FeRu3Ga12 (Amm2)

This crystal was derived from FeGa3 (P42/mnm) by replacing 75% of the Fe by Ru in an ordered pattern.

How was it computed?
We optimised the atoms and lattice with plane-wave HSE06, keeping the symmetry. For comparison we relaxed it with r2SCAN, the machine-learned potential PET-OMat-S+D3(BJ) and r2SCAN+rVV10.

Computing times, on virtual CPUs of a shared AMD EPYC server
Method | k-points | One run
HSE06 | 3×3×3 | 77 s on 2 CPUs
r2SCAN | 4×4×4 | 86 s on 1 CPU
r2SCAN+rVV10 | 4×4×4 | 41 s on 2 CPUs
PET-OMat-S+D3(BJ) | n/a | under 1 s on 1 CPU
One run is the wall time to compute the 16-atom cell from scratch, at fixed geometry with those k-points, plus any analysis of its bands, orbitals and charges, which differs between methods. Semilocal runs correct the energies, forces and stresses of HSE06 for a coarse k-mesh, and a single run's time leaves them out.

The properties listed below are for a state with no moment on Fe. The HSE06 k-mesh is coarse, which can put its gap about 0.05 eV off.

Where are the atoms?
data_FeRu3Ga12
_symmetry_space_group_name_H-M 'Amm2'
_symmetry_Int_Tables_number 38
_cell_length_a 6.645
_cell_length_b 9.035
_cell_length_c 9.062
_cell_angle_alpha 90
_cell_angle_beta 90
_cell_angle_gamma 90
loop_
_atom_site_label
_atom_site_fract_x
_atom_site_fract_y
_atom_site_fract_z
Fe1 0 0 0.1585
Ru1 0 0 0.843
Ru2 0.5 0.1592 0.498
Ga1 0 0.2437 0.2515
Ga2 0.5 0.2515 0.249
Ga3 0.2594 0 0.3389
Ga4 0.2615 0 0.6524
Ga5 0.2321 0.1524 0.0047

What does the calculation predict?
Property | HSE06 | r2SCAN | PET-OMat-S+D3(BJ) | r2SCAN+rVV10
Band gap (eV) | 0.78 | 0.51 | n/a | 0.47
Formation energy (eV/atom) | −0.374 | −0.321 | −0.307 | −0.312
Volume per atom (Å³) | 17.00 | 17.05 | 17.09 | 16.88
Bulk modulus (GPa) | n/a | n/a | 113 | n/a
Harmonic-mean electron mass (m_e) | n/a | 0.828 | n/a | 0.790
Harmonic-mean hole mass (m_e) | n/a | 0.40 | n/a | 0.41

In HSE06 the gap is indirect.

What is known of its stability?
At 0 K, HSE06 finds no imaginary vibration at the zone centre. Its HSE06 energy of mixing from FeGa3 and RuGa3 in the P42/mnm structure is +4 meV/atom.